Relaxed structures: ZrCo2P2

Films of ZrCo2P2 with (100) faces were cut to different thicknesses. Each has the bulk's composition, and bare surfaces. Indices refer to the conventional cell of the ordered crystal (I4/mmm). The in-plane lattice was held at the bulk's, and all atoms relaxed.

The (100) surface of ZrCo2P2 (I4/mmm), 3.7 Å film, spin-polarized, relaxed in PBEsol:
10
Lattice="9.2838 0 0 0 3.6582 0 0 0 14.8291" pbc="T T F"
P 1.885 1.829 6.017
P 7.399 1.829 6.017
Co 2.787 0 6.656
Co 6.496 0 6.656
Zr 0 0 6.847
Zr 4.642 1.829 7.982
Co 1.855 1.829 8.173
Co 7.429 1.829 8.173
P 2.757 0 8.812
P 6.527 0 8.812

The (100) surface of ZrCo2P2 (I4/mmm), 5.5 Å film, spin-polarized, relaxed in PBEsol:
15
Lattice="9.2838 0 0 0 3.6582 0 0 0 16.6582" pbc="T T F"
P 1.164 1.829 6.295
P 8.12 1.829 6.295
Co 2.175 0 6.623
Co 7.109 0 6.623
Zr 4.642 1.829 6.775
Zr 0 0 8.329
P 3.429 0 8.329
P 5.855 0 8.329
Co 2.189 1.829 8.329
Co 7.095 1.829 8.329
Zr 4.642 1.829 9.883
Co 2.175 0 10.036
Co 7.109 0 10.036
P 1.164 1.829 10.363
P 8.12 1.829 10.363

The (100) surface of ZrCo2P2 (I4/mmm), 7.3 Å film, spin-polarized, relaxed in PBEsol:
20
Lattice="9.2838 0 0 0 3.6582 0 0 0 18.4873" pbc="T T F"
P 1.15 1.829 6.33
P 8.134 1.829 6.33
Co 2.162 0 6.63
Co 7.122 0 6.63
Zr 4.642 1.829 6.773
Zr 0 0 8.326
P 3.488 0 8.293
P 5.796 0 8.293
Co 2.261 1.829 8.352
Co 7.023 1.829 8.352
Co 2.381 0 10.135
Co 6.903 0 10.135
P 1.154 1.829 10.194
Zr 4.642 1.829 10.161
P 8.13 1.829 10.194
Zr 0 0 11.714
Co 2.48 1.829 11.858
Co 6.804 1.829 11.858
P 3.492 0 12.158
P 5.792 0 12.158
